Relaxed structures: Ba3WO6

In Ba3WO6, every O atom was replaced by S or Se. Each began in the structure of Ba3WO6, and the atoms and the lattice relaxed within its symmetry.

Ba3WO6 (Fm-3m), unstable to distortion according to a learned potential, relaxed in PBE (Quantum ESPRESSO):
{"group": "Fm-3m", "cell": {"a": 8.94}, "sites": [["Ba", "4b", 0, 0, 0.5], ["Ba", "8c", 0.25, 0.25, 0.25], ["O", "24e", 0, 0, 0.217], ["W", "4a", 0, 0, 0]]}
